Relaxed structures: KNa2P

Biaxial strain was applied to KNa2P in the (001) plane. Positive strain is tensile. Indices refer to the conventional cell of the ordered crystal (Pmmn). The atoms and the rest of the lattice relaxed, so that the only stress is the imposed one.

KNa2P (Pmmn), relaxed in LDA (VASP):
{"group": "Pmmn", "origin": 2, "cell": {"a": 4.833, "b": 6.29, "c": 6.82}, "sites": [["K", "2a", 0.25, 0.25, 0.9351], ["Na", "4e", 0.25, 0.0202, 0.3805], ["P", "2b", 0.25, 0.75, 0.7211]]}

KNa2P (Pmmn), relaxed in WC (SIESTA):
{"group": "Pmmn", "origin": 2, "cell": {"a": 4.939, "b": 6.431, "c": 7.014}, "sites": [["K", "2a", 0.25, 0.25, 0.9367], ["Na", "4e", 0.25, 0.0203, 0.3818], ["P", "2b", 0.25, 0.75, 0.7204]]}

KNa2P (Pmmn), -0.75% biaxial strain in the (001) plane, relaxed in HSE06 (our DFT code):
{"group": "Pmmn", "origin": 2, "cell": {"a": 4.886, "b": 6.397, "c": 7.146}, "sites": [["K", "2a", 0.25, 0.25, 0.9417], ["Na", "4e", 0.25, 0.0221, 0.3849], ["P", "2b", 0.25, 0.75, 0.7153]]}

KNa2P (Pmmn), -0.75% biaxial strain in the (001) plane, relaxed in PBEsol (our DFT code):
{"group": "Pmmn", "origin": 2, "cell": {"a": 4.872, "b": 6.351, "c": 7.082}, "sites": [["K", "2a", 0.25, 0.25, 0.9404], ["Na", "4e", 0.25, 0.0197, 0.3825], ["P", "2b", 0.25, 0.75, 0.7189]]}

KNa2P (Pmmn), -0.75% biaxial strain in the (001) plane, relaxed in r2SCAN (our DFT code):
{"group": "Pmmn", "origin": 2, "cell": {"a": 4.888, "b": 6.419, "c": 7.097}, "sites": [["K", "2a", 0.25, 0.25, 0.9402], ["Na", "4e", 0.25, 0.0225, 0.384], ["P", "2b", 0.25, 0.75, 0.7152]]}

KNa2P (Pmmn), -0.75% biaxial strain in the (001) plane, relaxed in WC (SIESTA):
{"group": "Pmmn", "origin": 2, "cell": {"a": 4.902, "b": 6.382, "c": 7.083}, "sites": [["K", "2a", 0.25, 0.25, 0.9392], ["Na", "4e", 0.25, 0.0195, 0.3823], ["P", "2b", 0.25, 0.75, 0.7206]]}

KNa2P (Pmmn), +0.75% biaxial strain in the (001) plane, relaxed in HSE06 (our DFT code):
{"group": "Pmmn", "origin": 2, "cell": {"a": 4.96, "b": 6.493, "c": 7.014}, "sites": [["K", "2a", 0.25, 0.25, 0.9367], ["Na", "4e", 0.25, 0.024, 0.3844], ["P", "2b", 0.25, 0.75, 0.7144]]}

KNa2P (Pmmn), +0.75% biaxial strain in the (001) plane, relaxed in PBEsol (our DFT code):
{"group": "Pmmn", "origin": 2, "cell": {"a": 4.945, "b": 6.447, "c": 6.946}, "sites": [["K", "2a", 0.25, 0.25, 0.9352], ["Na", "4e", 0.25, 0.0215, 0.3818], ["P", "2b", 0.25, 0.75, 0.7183]]}

KNa2P (Pmmn), +0.75% biaxial strain in the (001) plane, relaxed in r2SCAN (our DFT code):
{"group": "Pmmn", "origin": 2, "cell": {"a": 4.961, "b": 6.516, "c": 6.957}, "sites": [["K", "2a", 0.25, 0.25, 0.9347], ["Na", "4e", 0.25, 0.0244, 0.3831], ["P", "2b", 0.25, 0.75, 0.7144]]}

KNa2P (Pmmn), +0.75% biaxial strain in the (001) plane, relaxed in WC (SIESTA):
{"group": "Pmmn", "origin": 2, "cell": {"a": 4.976, "b": 6.478, "c": 6.947}, "sites": [["K", "2a", 0.25, 0.25, 0.9342], ["Na", "4e", 0.25, 0.021, 0.3813], ["P", "2b", 0.25, 0.75, 0.7202]]}

KNa2P (Pmmn), +1.5% biaxial strain in the (001) plane, relaxed in HSE06 (our DFT code):
{"group": "Pmmn", "origin": 2, "cell": {"a": 4.997, "b": 6.542, "c": 6.949}, "sites": [["K", "2a", 0.25, 0.25, 0.9341], ["Na", "4e", 0.25, 0.0248, 0.384], ["P", "2b", 0.25, 0.75, 0.714]]}

KNa2P (Pmmn), +1.5% biaxial strain in the (001) plane, relaxed in PBEsol (our DFT code):
{"group": "Pmmn", "origin": 2, "cell": {"a": 4.982, "b": 6.495, "c": 6.877}, "sites": [["K", "2a", 0.25, 0.25, 0.9324], ["Na", "4e", 0.25, 0.0222, 0.3812], ["P", "2b", 0.25, 0.75, 0.7181]]}

KNa2P (Pmmn), +1.5% biaxial strain in the (001) plane, relaxed in r2SCAN (our DFT code):
{"group": "Pmmn", "origin": 2, "cell": {"a": 4.998, "b": 6.565, "c": 6.888}, "sites": [["K", "2a", 0.25, 0.25, 0.9318], ["Na", "4e", 0.25, 0.0251, 0.3825], ["P", "2b", 0.25, 0.75, 0.714]]}

KNa2P (Pmmn), +1.5% biaxial strain in the (001) plane, relaxed in LDA (VASP):
{"group": "Pmmn", "origin": 2, "cell": {"a": 4.905, "b": 6.383, "c": 6.666}, "sites": [["K", "2a", 0.25, 0.25, 0.9285], ["Na", "4e", 0.25, 0.0217, 0.3786], ["P", "2b", 0.25, 0.75, 0.7211]]}

KNa2P (Pmmn), +1.5% biaxial strain in the (001) plane, relaxed in WC (SIESTA):
{"group": "Pmmn", "origin": 2, "cell": {"a": 5.013, "b": 6.526, "c": 6.877}, "sites": [["K", "2a", 0.25, 0.25, 0.9314], ["Na", "4e", 0.25, 0.0217, 0.3806], ["P", "2b", 0.25, 0.75, 0.7201]]}

KNa2P (Pmmn), +1.5% biaxial strain in the (001) plane, other dimensions held, relaxed in HSE06 (our DFT code):
{"group": "Pmmn", "origin": 2, "cell": {"a": 4.997, "b": 6.542, "c": 7.08}, "sites": [["K", "2a", 0.25, 0.25, 0.9385], ["Na", "4e", 0.25, 0.0249, 0.3861], ["P", "2b", 0.25, 0.75, 0.7126]]}

KNa2P (Pmmn), +1.5% biaxial strain in the (001) plane, other dimensions held, relaxed in PBEsol (our DFT code):
{"group": "Pmmn", "origin": 2, "cell": {"a": 4.982, "b": 6.495, "c": 7.014}, "sites": [["K", "2a", 0.25, 0.25, 0.937], ["Na", "4e", 0.25, 0.0223, 0.3835], ["P", "2b", 0.25, 0.75, 0.7164]]}

KNa2P (Pmmn), +1.5% biaxial strain in the (001) plane, other dimensions held, relaxed in r2SCAN (our DFT code):
{"group": "Pmmn", "origin": 2, "cell": {"a": 4.998, "b": 6.565, "c": 7.027}, "sites": [["K", "2a", 0.25, 0.25, 0.9367], ["Na", "4e", 0.25, 0.0252, 0.385], ["P", "2b", 0.25, 0.75, 0.7124]]}

KNa2P (Pmmn), +1.5% biaxial strain in the (001) plane, other dimensions held, relaxed in WC (SIESTA):
{"group": "Pmmn", "origin": 2, "cell": {"a": 5.013, "b": 6.526, "c": 7.015}, "sites": [["K", "2a", 0.25, 0.25, 0.9357], ["Na", "4e", 0.25, 0.0219, 0.383], ["P", "2b", 0.25, 0.75, 0.7183]]}
